Relaxed structures: MgZnO2

In MgZnO2, one Zn atom in 9 was replaced by Al, Mn or Fe. All runs used one cell of 36 atoms, in which the atoms and the lattice relaxed.

Al substituting for Zn in MgZnO2 (P3m1), 1 in 9, relaxed in PBEsol (VASP):
{"group": "R3m", "cell": {"a": 9.795, "c": 15.431}, "sites": [["Al", "3a", 0, 0, 0.5563], ["Mg", "9b", 0.1106, 0.5553, 0.0588], ["Mg", "9b", 0.1107, 0.2215, 0.0567], ["Mg", "9b", 0.1111, 0.2222, 0.7241], ["O", "3a", 0, 0, 0.0932], ["O", "3a", 0, 0, 0.4393], ["O", "3a", 0, 0, 0.7584], ["O", "9b", 0.1013, 0.2026, 0.5921], ["O", "9b", 0.1106, 0.2212, 0.2641], ["O", "9b", 0.1111, 0.5555, 0.5947], ["O", "18c", 0.0001, 0.3331, 0.0933], ["Zn", "3a", 0, 0, 0.221], ["Zn", "3a", 0, 0, 0.8873], ["Zn", "18c", 0.0001, 0.3312, 0.2219]]}

Mn substituting for Zn in MgZnO2 (P3m1), 1 in 9, spin-polarized, relaxed in PBEsol (VASP):
{"group": "R3m", "cell": {"a": 9.816, "c": 15.423}, "sites": [["Mg", "9b", 0.1102, 0.5551, 0.3921], ["Mg", "9b", 0.1108, 0.5554, 0.0568], ["Mg", "9b", 0.111, 0.5555, 0.7243], ["Mn", "3a", 0, 0, 0.5566], ["O", "3a", 0, 0, 0.0933], ["O", "3a", 0, 0, 0.4251], ["O", "3a", 0, 0, 0.76], ["O", "9b", 0.1064, 0.5532, 0.2633], ["O", "9b", 0.1109, 0.5555, 0.9279], ["O", "9b", 0.1111, 0.2222, 0.9284], ["O", "18c", 0.0006, 0.3339, 0.0936], ["Zn", "3a", 0, 0, 0.2219], ["Zn", "3a", 0, 0, 0.889], ["Zn", "18c", 0.0002, 0.3338, 0.5554]]}
